Orthorhombic Eu2Mn5B4 from first principles

The starting structure is that of Eu2Rh5B4 (Fmmm), with Rh replaced by Mn.

VASP relaxed the atoms and the lattice in PBE+U, with PBE PAW potentials (B, Mn_pv, Eu), a 520 eV cutoff, Gaussian smearing of 0.1 eV, U = 6 eV on Eu f and 6×6×6 k-points along the computed cell's own vectors. The spins are collinear and spin–orbit coupling is left out, so no moment has an orbital part. An atom's moment is the part within a sphere round it, so the atoms' moments needn't add up to the cell's. In a test, such moments on V to Ni lay typically 0.2 to 0.4 μB from measured ordered moments. In a test, a search of spin orders like the one below ended with antiparallel spins for three in four known antiferromagnets, and with parallel ones for seven in eight ferromagnets.

Computing times, on virtual CPUs of a shared server
Method | k-points | Work | Runs | Total CPU time
PBE+U (VASP) | 6×6×6 | 1 cell of 11 atoms, relaxed | 6 | 31 h
A total includes any relaxation, mostly from another method's geometry, and further runs for band edges, spin states, other properties or references, whose cells and meshes can differ.

The PBE+U formation energy is against the pure elements, each relaxed by the same method, and has no fitted corrections. In a test on known compounds, such values lay typically 0.05 eV per atom from measured enthalpies, and over 0.18 in one case of ten. It doesn't show whether the crystal is stable against other compounds.

Net spin moment of the 11-atom cell: PBE+U gives 3.82 μB
Formation energy: PBE+U gives −0.095 eV/atom
Volume: PBE+U gives 13.25 Å³ per atom

In PBE+U the state given has antiparallel spins that don't cancel, and no gap or one of under 0.1 eV. Its spins started with sizes of 4 μB on Mn and 7 μB on Eu. The crystal was first relaxed from a start with the spin of Eu opposed to those of the 3d metals, and two other patterns of signs were then tried at that geometry. The first state is the one given. The nearest other had parallel spins, with a net moment of 23.89 μB for this cell, and lay 38 meV per atom of Eu or Mn above it. An order that wasn't tried may lie lower. The relaxation kept the symmetry of the atoms and their starting spins. Any distortions of under 0.02 Å were then averaged out.

The crystal is orthorhombic, Fmmm (No. 69), with a = 5.325 Å, b = 9.904 Å, c = 11.052 Å. These and the sites are of the conventional cell, and the computed one has 11 atoms.

Element | Site | Position | Spin moment in PBE+U (μB)
B | 16m | 0, 0.3346, 0.1302 | 0.14
Mn | 8e | 1/4, 1/4, 0 | −2.09
Mn | 8f | 1/4, 1/4, 1/4 | −1.97
Mn | 4b | 0, 0, 1/2 | −2.55
Eu | 8i | 0, 0, 0.1480 | 6.67